Relaxed structures from a DFT study of Mn on Al's site in Al2O3 (R-3c)

They can include metastable forms and reference structures, such as a clean host or a free molecule. Learned potentials proposed many of the starting structures, and made any amorphous part.

A periodic cell (Al31MnO48, charge +4), relaxed in HSE06:
80
Lattice="-4.7595 -8.2436 0 -9.5189 0 0 -4.7595 -2.7479 -8.6638" pbc="T T T"
Al -7.077 -4.196 -8.562
Al -9.547 -8.256 -8.418
Al -14.307 -8.227 -8.44
Al -11.854 -4.055 -8.383
O -13.331 -9.597 -7.581
O -11.196 -8.376 -7.562
O -15.944 -8.337 -7.579
O -13.549 -6.738 -7.603
O -8.827 -6.731 -7.603
O -10.968 -5.482 -7.598
O -6.202 -5.48 -7.612
O -13.517 -4.204 -7.554
O -8.699 -4.133 -7.624
O -6.297 -2.721 -7.566
O -8.601 -9.621 -7.537
O -11.137 -2.59 -7.55
Al -11.916 -6.848 -6.752
Al -7.168 -6.835 -6.771
Al -9.517 -2.664 -6.687
Mn -4.699 -2.744 -6.642
Al -14.272 -5.51 -6.276
Al -16.62 -9.559 -6.25
Al -11.93 -9.521 -6.215
Al -9.611 -5.559 -6.214
O -7.912 -5.516 -5.548
O -10.244 -3.999 -5.451
O -8.014 -2.726 -5.474
O -14.97 -9.708 -5.36
O -10.251 -9.742 -5.418
O -7.871 -8.093 -5.415
O -10.479 -6.913 -5.41
O -15.248 -6.814 -5.432
O -12.638 -5.623 -5.423
O -5.455 -4.003 -5.425
O -12.81 -2.717 -5.407
O -12.677 -8.133 -5.349
Al -9.502 -8.234 -4.554
Al -14.352 -8.139 -4.626
Al -11.897 -4.166 -4.57
Al -7.156 -4.11 -4.6
Al -11.904 -6.893 -4.07
Al -7.137 -6.892 -4.073
Al -9.555 -2.81 -4.09
Al -4.748 -2.753 -4.002
O -6.176 -8.267 -3.251
O -8.776 -6.977 -3.256
O -11.182 -5.401 -3.261
O -6.41 -5.402 -3.287
O -8.593 -4.142 -3.297
O -3.835 -4.144 -3.256
O -11.181 -2.887 -3.274
O -10.954 -8.26 -3.244
O -13.566 -7.047 -3.221
O -6.394 -2.872 -3.245
O -4.017 -1.256 -3.246
O -8.725 -1.433 -3.073
Al -2.362 -1.4 -2.472
Al -9.536 -5.498 -2.426
Al -4.756 -5.503 -2.431
Al -7.017 -1.37 -2.364
Al -7.15 -4.149 -1.992
Al -14.258 -8.243 -1.866
Al -9.487 -8.23 -1.913
Al -11.91 -4.154 -1.927
O -10.228 -6.759 -1.083
O -12.859 -5.524 -1.076
O -8.09 -5.458 -1.117
O -5.527 -4.293 -1.109
O -10.266 -4.244 -1.1
O -3.122 -2.652 -1.107
O -7.9 -2.631 -1.137
O -10.423 -1.399 -1.105
O -12.59 -8.362 -1.048
O -7.844 -8.361 -1.043
O -5.53 -6.832 -0.98
O -5.634 -1.381 -1.039
Al -11.867 -6.857 -0.263
Al -7.231 -6.781 -0.291
Al -9.534 -2.79 -0.264
Al -4.786 -2.844 -0.299

A periodic cell (Al31MnO48, charge +4), relaxed in DD-RSH-CAM:
80
Lattice="-4.7595 -8.2436 0 -9.5189 0 0 -4.7595 -2.7479 -8.6638" pbc="T T T"
Al -7.161 -4.198 -8.455
Al -14.287 -8.26 -8.412
Al -9.541 -8.243 -8.409
Al -11.822 -4.107 -8.431
O -8.63 -9.67 -7.551
O -13.303 -9.632 -7.594
O -15.944 -8.368 -7.584
O -11.182 -8.377 -7.574
O -8.796 -6.768 -7.589
O -13.554 -6.716 -7.596
O -10.969 -5.486 -7.589
O -6.18 -5.497 -7.586
O -8.773 -4.241 -7.588
O -11.161 -2.62 -7.583
O -13.508 -4.072 -7.5
O -6.253 -2.692 -7.51
Al -11.885 -6.849 -6.76
Al -9.5 -2.754 -6.763
Al -7.158 -6.873 -6.748
Mn -4.769 -2.778 -6.714
Al -9.515 -5.495 -6.256
Al -16.626 -9.602 -6.249
Al -11.927 -9.558 -6.226
Al -14.302 -5.567 -6.236
O -10.242 -9.762 -5.421
O -14.99 -9.737 -5.417
O -12.642 -8.111 -5.402
O -7.866 -8.141 -5.416
O -15.22 -6.888 -5.412
O -10.449 -6.875 -5.426
O -12.641 -5.602 -5.438
O -7.86 -5.611 -5.424
O -10.251 -4.008 -5.42
O -5.46 -4.017 -5.429
O -12.869 -2.723 -5.417
O -8.043 -2.738 -5.439
Al -14.298 -8.239 -4.591
Al -9.498 -8.22 -4.582
Al -11.895 -4.14 -4.58
Al -7.165 -4.113 -4.595
Al -11.872 -6.88 -4.108
Al -7.135 -6.869 -4.105
Al -9.527 -2.755 -4.123
Al -4.752 -2.739 -4.028
O -10.944 -8.244 -3.271
O -13.531 -6.985 -3.261
O -11.176 -5.384 -3.253
O -6.401 -5.371 -3.254
O -8.586 -4.098 -3.256
O -11.173 -2.857 -3.272
O -6.189 -8.243 -3.239
O -8.772 -6.976 -3.247
O -3.824 -4.126 -3.249
O -6.411 -2.859 -3.247
O -8.774 -1.258 -3.222
O -4.017 -1.251 -3.231
Al -9.524 -5.49 -2.426
Al -4.768 -5.487 -2.394
Al -2.374 -1.378 -2.413
Al -7.111 -1.345 -2.418
Al -14.302 -8.266 -1.899
Al -9.494 -8.251 -1.916
Al -11.918 -4.148 -1.93
Al -7.144 -4.115 -1.939
O -7.832 -8.362 -1.051
O -12.633 -8.343 -1.105
O -10.236 -6.77 -1.081
O -5.508 -6.767 -1.064
O -12.854 -5.527 -1.069
O -8.092 -5.464 -1.095
O -10.277 -4.274 -1.106
O -5.506 -4.24 -1.092
O -3.112 -2.654 -1.09
O -10.441 -1.398 -1.056
O -5.689 -1.378 -1.092
O -7.899 -2.6 -1.043
Al -7.182 -6.805 -0.297
Al -9.573 -2.829 -0.297
Al -11.875 -6.871 -0.247
Al -4.761 -2.767 -0.234

A periodic cell (Al31MnO48, charge +1, net moment 3 μB), relaxed in DD-RSH-CAM:
80
Lattice="-4.7595 -8.2436 0 -9.5189 0 0 -4.7595 -2.7479 -8.6638" pbc="T T T"
Al -14.276 -8.245 -8.43
Al -9.533 -8.232 -8.437
Al -11.877 -4.115 -8.437
Al -7.14 -4.143 -8.437
O -13.344 -9.625 -7.588
O -8.615 -9.63 -7.562
O -15.937 -8.36 -7.588
O -11.175 -8.364 -7.582
O -8.794 -6.759 -7.585
O -13.547 -6.746 -7.588
O -10.972 -5.492 -7.586
O -6.203 -5.499 -7.582
O -13.545 -4.21 -7.561
O -8.784 -4.238 -7.585
O -11.172 -2.625 -7.582
O -6.388 -2.649 -7.563
Al -11.888 -6.865 -6.743
Al -7.146 -6.867 -6.743
Al -9.515 -2.759 -6.742
Mn -4.756 -2.75 -6.664
Al -16.623 -9.597 -6.266
Al -11.932 -9.601 -6.266
Al -14.274 -5.537 -6.266
Al -9.517 -5.497 -6.262
O -14.997 -9.733 -5.418
O -10.25 -9.748 -5.422
O -12.628 -8.127 -5.418
O -7.863 -8.136 -5.42
O -15.203 -6.877 -5.418
O -10.441 -6.874 -5.419
O -12.628 -5.612 -5.42
O -7.862 -5.61 -5.419
O -10.247 -4.01 -5.419
O -5.469 -4.007 -5.423
O -12.831 -2.736 -5.423
O -8.059 -2.746 -5.42
Al -14.276 -8.245 -4.564
Al -9.5 -8.221 -4.564
Al -11.883 -4.15 -4.564
Al -7.166 -4.122 -4.564
Al -11.897 -6.879 -4.093
Al -7.13 -6.868 -4.093
Al -9.523 -2.744 -4.093
Al -4.757 -2.749 -4.016
O -10.963 -8.253 -3.263
O -8.782 -6.984 -3.25
O -11.173 -5.388 -3.25
O -6.406 -5.371 -3.263
O -8.595 -4.117 -3.251
O -11.18 -2.865 -3.263
O -6.211 -8.243 -3.249
O -13.548 -6.985 -3.249
O -3.832 -4.127 -3.248
O -6.412 -2.861 -3.247
O -8.791 -1.26 -3.249
O -4.026 -1.259 -3.248
Al -9.516 -5.497 -2.415
Al -4.761 -5.505 -2.41
Al -7.142 -1.368 -2.41
Al -2.368 -1.374 -2.41
Al -14.276 -8.245 -1.925
Al -9.51 -8.245 -1.921
Al -11.9 -4.129 -1.921
Al -7.14 -4.117 -1.921
O -12.621 -8.356 -1.082
O -7.855 -8.361 -1.076
O -10.238 -6.759 -1.089
O -5.489 -6.758 -1.082
O -12.827 -5.505 -1.076
O -8.065 -5.491 -1.088
O -10.248 -4.244 -1.089
O -5.486 -4.238 -1.087
O -7.869 -2.627 -1.076
O -3.105 -2.639 -1.087
O -10.439 -1.379 -1.082
O -5.68 -1.375 -1.087
Al -11.88 -6.873 -0.263
Al -7.143 -6.857 -0.263
Al -9.527 -2.763 -0.264
Al -4.757 -2.75 -0.241

A periodic cell (Al31MnO48, net moment 4 μB), relaxed in DD-RSH-CAM:
80
Lattice="-4.7595 -8.2436 0 -9.5189 0 0 -4.7595 -2.7479 -8.6638" pbc="T T T"
Al -14.285 -8.237 -8.424
Al -9.522 -8.235 -8.434
Al -11.878 -4.126 -8.438
Al -7.167 -4.126 -8.437
O -13.394 -9.597 -7.582
O -8.557 -9.583 -7.594
O -11.17 -8.361 -7.585
O -15.922 -8.348 -7.581
O -13.547 -6.754 -7.583
O -8.79 -6.753 -7.584
O -10.973 -5.502 -7.586
O -6.211 -5.486 -7.581
O -13.523 -4.262 -7.596
O -8.81 -4.24 -7.586
O -11.177 -2.637 -7.574
O -6.56 -2.619 -7.625
Al -11.893 -6.873 -6.742
Al -7.137 -6.871 -6.741
Mn -4.761 -2.755 -6.749
Al -9.521 -2.747 -6.738
Al -11.927 -9.618 -6.282
Al -14.268 -5.522 -6.257
Al -9.515 -5.496 -6.26
Al -16.638 -9.617 -6.236
O -14.99 -9.734 -5.405
O -10.25 -9.737 -5.431
O -12.625 -8.13 -5.417
O -7.866 -8.127 -5.415
O -15.199 -6.877 -5.413
O -10.439 -6.872 -5.42
O -12.616 -5.611 -5.413
O -7.859 -5.609 -5.419
O -10.235 -4.014 -5.409
O -5.468 -4.035 -5.402
O -8.061 -2.752 -5.413
O -12.741 -2.721 -5.312
Al -14.272 -8.246 -4.569
Al -9.514 -8.239 -4.575
Al -11.873 -4.129 -4.554
Al -7.137 -4.123 -4.568
Al -11.895 -6.873 -4.096
Al -7.134 -6.87 -4.094
Al -4.726 -2.756 -4.08
Al -9.512 -2.748 -4.087
O -10.973 -8.248 -3.257
O -6.21 -8.245 -3.251
O -8.791 -6.98 -3.26
O -11.164 -5.385 -3.252
O -6.4 -2.865 -3.256
O -4.036 -1.253 -3.25
O -13.545 -6.985 -3.249
O -6.406 -5.386 -3.247
O -8.585 -4.124 -3.25
O -3.822 -4.131 -3.234
O -11.144 -2.866 -3.214
O -8.785 -1.259 -3.246
Al -9.514 -5.499 -2.409
Al -4.752 -5.501 -2.407
Al -7.136 -1.38 -2.415
Al -2.379 -1.372 -2.411
Al -14.275 -8.245 -1.924
Al -9.525 -8.246 -1.937
Al -11.894 -4.12 -1.921
Al -7.135 -4.128 -1.929
O -12.621 -8.358 -1.078
O -7.884 -8.362 -1.115
O -10.25 -6.759 -1.093
O -5.486 -6.762 -1.077
O -12.819 -5.495 -1.088
O -8.067 -5.498 -1.09
O -10.244 -4.242 -1.079
O -5.486 -4.24 -1.083
O -7.865 -2.64 -1.095
O -3.111 -2.636 -1.081
O -10.443 -1.368 -1.072
O -5.686 -1.378 -1.087
Al -7.164 -6.881 -0.255
Al -9.518 -2.754 -0.252
Al -11.889 -6.861 -0.241
Al -4.762 -2.752 -0.24

A periodic cell (Al31MnO48, charge -1, net moment 5 μB), relaxed in DD-RSH-CAM:
80
Lattice="-4.7595 -8.2436 0 -9.5189 0 0 -4.7595 -2.7479 -8.6638" pbc="T T T"
Al -14.277 -8.245 -8.42
Al -9.51 -8.217 -8.432
Al -11.876 -4.143 -8.433
Al -7.165 -4.129 -8.433
O -13.401 -9.595 -7.576
O -8.477 -9.45 -7.629
O -11.161 -8.36 -7.578
O -15.884 -8.326 -7.575
O -13.544 -6.811 -7.576
O -8.778 -6.732 -7.587
O -10.957 -5.517 -7.587
O -6.212 -5.488 -7.579
O -13.46 -4.419 -7.628
O -8.814 -4.238 -7.586
O -11.176 -2.638 -7.578
O -6.612 -2.619 -7.629
Mn -4.757 -2.749 -6.915
Al -11.902 -6.88 -6.739
Al -7.126 -6.871 -6.738
Al -9.521 -2.739 -6.739
Al -16.668 -9.615 -6.251
Al -11.896 -9.631 -6.252
Al -14.266 -5.491 -6.252
Al -9.516 -5.498 -6.26
O -15.001 -9.733 -5.407
O -12.627 -8.131 -5.407
O -7.864 -8.119 -5.405
O -15.201 -6.875 -5.406
O -10.441 -6.868 -5.413
O -12.612 -5.62 -5.404
O -7.867 -5.613 -5.413
O -10.242 -4.013 -5.414
O -8.074 -2.756 -5.404
O -10.31 -9.685 -5.329
O -5.494 -4.092 -5.329
O -12.747 -2.718 -5.328
Al -14.276 -8.246 -4.576
Al -9.525 -8.244 -4.566
Al -11.89 -4.117 -4.566
Al -7.133 -4.131 -4.565
Al -4.758 -2.749 -4.165
Al -11.898 -6.867 -4.092
Al -7.14 -6.874 -4.092
Al -9.513 -2.75 -4.092
O -8.798 -6.977 -3.254
O -11.159 -5.377 -3.255
O -8.593 -4.133 -3.255
O -10.988 -8.224 -3.217
O -6.209 -8.246 -3.247
O -13.551 -6.985 -3.246
O -6.419 -5.407 -3.217
O -3.82 -4.116 -3.246
O -11.143 -2.857 -3.215
O -6.41 -2.875 -3.245
O -8.79 -1.257 -3.246
O -4.042 -1.253 -3.246
Al -9.517 -5.497 -2.402
Al -4.743 -5.488 -2.414
Al -7.137 -1.391 -2.414
Al -2.391 -1.367 -2.414
Al -14.276 -8.245 -1.92
Al -9.532 -8.247 -1.938
Al -11.89 -4.11 -1.938
Al -7.128 -4.136 -1.938
O -12.631 -8.362 -1.064
O -7.89 -8.361 -1.122
O -10.25 -6.755 -1.089
O -5.479 -6.764 -1.066
O -12.809 -5.475 -1.122
O -8.062 -5.504 -1.087
O -10.237 -4.235 -1.088
O -5.477 -4.24 -1.082
O -7.852 -2.659 -1.124
O -3.107 -2.63 -1.082
O -10.439 -1.369 -1.065
O -5.687 -1.381 -1.081
Al -7.166 -6.884 -0.238
Al -11.892 -6.839 -0.238
Al -9.489 -2.769 -0.238
Al -4.757 -2.749 -0.238

A periodic cell (Al31MnO48, charge -2, net moment 4 μB), relaxed in DD-RSH-CAM:
80
Lattice="-4.7595 -8.2436 0 -9.5189 0 0 -4.7595 -2.7479 -8.6638" pbc="T T T"
Al -14.277 -8.245 -8.413
Al -9.518 -8.199 -8.442
Al -11.857 -4.145 -8.442
Al -7.177 -4.146 -8.442
O -13.419 -9.589 -7.571
O -8.444 -9.383 -7.608
O -11.168 -8.358 -7.567
O -15.868 -8.313 -7.57
O -13.54 -6.831 -7.57
O -8.775 -6.726 -7.582
O -10.953 -5.523 -7.583
O -6.211 -5.496 -7.568
O -13.418 -4.482 -7.607
O -8.822 -4.239 -7.582
O -11.169 -2.634 -7.568
O -6.687 -2.624 -7.61
Mn -4.758 -2.748 -7.232
Al -11.908 -6.884 -6.726
Al -7.118 -6.874 -6.725
Al -9.522 -2.731 -6.726
Al -9.517 -5.498 -6.263
Al -16.679 -9.623 -6.235
Al -11.882 -9.638 -6.235
Al -14.268 -5.476 -6.235
O -15.008 -9.727 -5.383
O -10.297 -9.674 -5.351
O -12.628 -8.14 -5.384
O -7.855 -8.112 -5.394
O -15.192 -6.872 -5.383
O -10.437 -6.866 -5.413
O -12.611 -5.63 -5.394
O -7.872 -5.611 -5.413
O -5.509 -4.087 -5.351
O -10.241 -4.017 -5.414
O -8.083 -2.752 -5.393
O -12.743 -2.733 -5.35
Al -9.524 -8.248 -4.569
Al -11.894 -4.115 -4.569
Al -7.13 -4.13 -4.569
Al -14.275 -8.245 -4.485
Al -4.758 -2.75 -4.258
Al -11.904 -6.871 -4.08
Al -7.134 -6.877 -4.08
Al -9.514 -2.743 -4.08
O -11.157 -5.386 -3.25
O -8.6 -4.131 -3.251
O -3.83 -4.122 -3.265
O -6.41 -2.865 -3.264
O -4.032 -1.259 -3.264
O -10.962 -8.226 -3.236
O -6.22 -8.239 -3.222
O -13.539 -6.98 -3.221
O -8.792 -6.972 -3.25
O -6.43 -5.384 -3.235
O -11.157 -2.88 -3.234
O -8.79 -1.27 -3.221
Al -9.516 -5.496 -2.397
Al -4.754 -5.487 -2.427
Al -7.129 -1.382 -2.427
Al -2.387 -1.377 -2.427
Al -9.526 -8.255 -1.945
Al -11.901 -4.112 -1.945
Al -7.125 -4.126 -1.945
Al -14.276 -8.246 -1.657
O -12.489 -8.362 -1.111
O -7.891 -8.363 -1.121
O -10.235 -6.754 -1.088
O -5.55 -6.641 -1.111
O -12.811 -5.474 -1.121
O -8.07 -5.491 -1.087
O -10.245 -4.248 -1.087
O -5.481 -4.206 -1.084
O -7.849 -2.657 -1.122
O -3.135 -2.65 -1.085
O -10.512 -1.49 -1.109
O -5.656 -1.396 -1.083
Al -7.185 -6.874 -0.231
Al -11.874 -6.828 -0.23
Al -9.489 -2.79 -0.23
Al -4.756 -2.75 -0.238

A periodic cell (Al31MnO48, charge +4), relaxed in DD-RSH-CAM:
80
Lattice="-4.7595 -8.2436 0 -9.5189 0 0 -4.7595 -2.7479 -8.6638" pbc="T T T"
Al -7.232 -4.216 -8.495
Al -14.303 -8.238 -8.398
Al -9.545 -8.246 -8.424
Al -11.863 -4.014 -8.387
O -13.314 -9.616 -7.598
O -8.595 -9.626 -7.567
O -11.191 -8.391 -7.578
O -15.943 -8.344 -7.586
O -8.823 -6.757 -7.598
O -13.564 -6.73 -7.594
O -11.026 -5.479 -7.648
O -6.245 -5.491 -7.572
O -8.823 -4.238 -7.583
O -6.325 -2.78 -7.561
O -11.144 -2.588 -7.559
O -13.524 -4.21 -7.535
Al -11.893 -6.837 -6.789
Al -7.174 -6.86 -6.735
Al -9.486 -2.737 -6.748
Mn -4.679 -2.746 -6.622
Al -16.585 -9.551 -6.268
Al -9.511 -5.496 -6.254
Al -11.951 -9.507 -6.223
Al -14.276 -5.541 -6.225
O -8.004 -2.749 -5.492
O -14.968 -9.753 -5.394
O -10.257 -9.742 -5.432
O -12.673 -8.108 -5.418
O -7.853 -8.123 -5.419
O -15.206 -6.876 -5.412
O -10.461 -6.867 -5.443
O -12.618 -5.599 -5.404
O -7.864 -5.607 -5.425
O -10.268 -4.049 -5.356
O -5.442 -3.99 -5.408
O -12.818 -2.682 -5.422
Al -14.313 -8.241 -4.554
Al -9.48 -8.201 -4.579
Al -11.955 -4.067 -4.627
Al -7.164 -4.128 -4.61
Al -11.937 -6.95 -4.188
Al -7.119 -6.867 -4.101
Al -9.531 -2.763 -4.064
Al -4.775 -2.732 -3.972
O -10.939 -8.22 -3.309
O -11.091 -5.506 -3.251
O -6.369 -5.381 -3.277
O -8.577 -4.127 -3.257
O -3.797 -4.133 -3.263
O -6.186 -8.253 -3.245
O -13.525 -7.015 -3.24
O -8.75 -6.981 -3.237
O -11.192 -2.896 -3.247
O -6.424 -2.849 -3.226
O -8.756 -1.323 -3.18
O -4.027 -1.247 -3.244
Al -7.06 -1.273 -2.482
Al -4.716 -5.527 -2.428
Al -2.367 -1.353 -2.441
Al -9.412 -5.51 -2.348
Al -7.073 -4.187 -2.025
Al -14.271 -8.275 -1.9
Al -9.489 -8.236 -1.921
Al -11.934 -4.036 -1.869
O -12.608 -8.394 -1.071
O -7.847 -8.35 -1.058
O -10.225 -6.748 -1.095
O -12.792 -5.51 -1.139
O -8.056 -5.446 -1.1
O -10.282 -4.25 -1.091
O -5.489 -4.268 -1.105
O -3.166 -2.616 -1.091
O -10.461 -1.399 -1.058
O -5.72 -1.372 -1.109
O -5.499 -6.807 -1.023
O -7.948 -2.757 -1.011
Al -11.874 -6.855 -0.27
Al -7.203 -6.788 -0.322
Al -9.655 -2.787 -0.18
Al -4.822 -2.765 -0.25

A periodic cell (Al31MnO48, charge +4), relaxed in HSE06:
80
Lattice="-4.7595 -8.2436 0 -9.5189 0 0 -4.7595 -2.7479 -8.6638" pbc="T T T"
Al -7.215 -4.193 -8.468
Al -14.3 -8.24 -8.414
Al -9.547 -8.238 -8.421
Al -11.869 -4.038 -8.396
O -13.322 -9.614 -7.599
O -8.605 -9.629 -7.574
O -15.94 -8.35 -7.589
O -11.188 -8.376 -7.578
O -8.813 -6.761 -7.596
O -13.554 -6.733 -7.604
O -11.02 -5.483 -7.641
O -6.239 -5.488 -7.568
O -8.822 -4.236 -7.576
O -6.33 -2.74 -7.566
O -11.152 -2.601 -7.56
O -13.538 -4.207 -7.545
Al -11.893 -6.84 -6.776
Al -9.493 -2.734 -6.754
Al -7.164 -6.867 -6.736
Mn -4.718 -2.742 -6.649
Al -16.598 -9.57 -6.263
Al -9.503 -5.498 -6.253
Al -11.938 -9.519 -6.236
Al -14.28 -5.532 -6.232
O -7.995 -2.756 -5.502
O -14.966 -9.76 -5.393
O -10.262 -9.733 -5.427
O -12.666 -8.112 -5.416
O -7.855 -8.133 -5.421
O -15.201 -6.877 -5.418
O -10.45 -6.864 -5.439
O -12.624 -5.598 -5.41
O -7.862 -5.608 -5.422
O -10.265 -4.052 -5.353
O -5.446 -3.997 -5.402
O -12.826 -2.693 -5.425
Al -14.306 -8.24 -4.563
Al -9.479 -8.207 -4.575
Al -11.953 -4.083 -4.613
Al -7.156 -4.132 -4.599
Al -11.93 -6.933 -4.167
Al -7.12 -6.872 -4.1
Al -9.542 -2.765 -4.057
Al -4.771 -2.735 -3.994
O -10.941 -8.221 -3.303
O -11.101 -5.486 -3.269
O -6.376 -5.385 -3.272
O -8.58 -4.122 -3.258
O -3.803 -4.132 -3.259
O -6.187 -8.254 -3.245
O -13.531 -7.012 -3.238
O -8.754 -6.979 -3.241
O -11.194 -2.885 -3.244
O -6.424 -2.852 -3.228
O -8.754 -1.332 -3.18
O -4.024 -1.253 -3.246
Al -7.06 -1.288 -2.472
Al -9.435 -5.506 -2.369
Al -4.726 -5.516 -2.432
Al -2.373 -1.353 -2.429
Al -7.086 -4.173 -1.998
Al -14.272 -8.268 -1.904
Al -9.49 -8.24 -1.925
Al -11.93 -4.046 -1.876
O -12.613 -8.391 -1.076
O -7.851 -8.348 -1.055
O -10.233 -6.756 -1.102
O -12.791 -5.514 -1.141
O -8.061 -5.453 -1.096
O -5.483 -4.262 -1.101
O -10.278 -4.246 -1.098
O -3.153 -2.615 -1.085
O -10.452 -1.387 -1.058
O -5.712 -1.372 -1.106
O -5.496 -6.804 -1.021
O -7.934 -2.74 -1
Al -11.873 -6.863 -0.27
Al -7.193 -6.803 -0.304
Al -4.806 -2.758 -0.251
Al -9.639 -2.779 -0.195
